Crystal record: HfMo3S4Te2Se2 (Cm)

HfMo3S4Te2Se2 was built from ReSTe (F-43m) by making a 1 + 1 superlattice of Te and Se (001) planes, then replacing Re by Hf, then replacing 75% of the Hf by Mo in an ordered pattern.

Method
Structure relaxed by r2SCAN in the program VASP. Also run on that structure: the hybrid HSE06 (VASP). Relaxed separately: PBEsol (VASP).

Computing times, on virtual CPUs of a shared Intel Xeon server
Method | k-points | One run
r2SCAN (VASP) | 6×6×6 | not given
r2SCAN (GPAW) | 6×6×6 | 7.4 min on 8 CPUs
PBEsol (VASP) | 6×6×6 | not given
MS1 (VASP) | 6×6×6 | not given
HSE06 (VASP) | 6×6×6 | not given
One run is the wall time to compute the 12-atom cell from scratch, at fixed geometry with those k-points, plus any analysis of its bands, orbitals and charges, which differs between methods. HSE06 (VASP) takes its exact exchange from every second k-point along each axis.

The formation energy's elemental references include the S8 molecule. HSE06 tends to make a metal's bands too wide and its moments too large, so a GGA is often nearer to measurement. The density of states is a broadened average over interpolated bands, and can be 20% or more from the value at the Fermi level itself.

Structure
The crystal is monoclinic (Cm). Its primitive cell in POSCAR format:
HfMo3S4Te2Se2
1.0
7.1623 0 0.2009
0 7.2669 0
-3.4401 -3.6334 5.058
S Se Te Mo Hf
4 2 2 3 1
Direct
0.1205 0.36 0.2408
0.5944 0.8691 0.7381
0.1205 0.8808 0.2408
0.12 0.8672 0.7344
0.6517 0.8837 0.2733
0.6517 0.3896 0.2733
0.1033 0.3679 0.7359
0.6316 0.3905 0.781
0.8789 0.7045 0.7898
0.8789 0.0853 0.7898
0.8754 0.0925 0.185
0.3733 0.1089 0.2178

Properties
Property | Method and value
Formation energy (eV/atom) | r2SCAN gives −0.843, PBEsol gives −0.772
Volume per atom (Å³) | r2SCAN gives 22.36, PBEsol gives 21.26
Density of states within 0.4 eV of E_F (states/eV per atom) | r2SCAN gives 0.37, HSE06 gives 0.23, PBEsol gives 0.41

It has no band gap in r2SCAN. It has none in HSE06 either.

Stability
At 0 K, the machine-learned potential PET-MAD-S 1.6 finds no imaginary vibration at the zone centre. Its r2SCAN energy of mixing from Hf2S2TeSe and Mo2S2TeSe in the Imm2 structure is +27 meV/atom.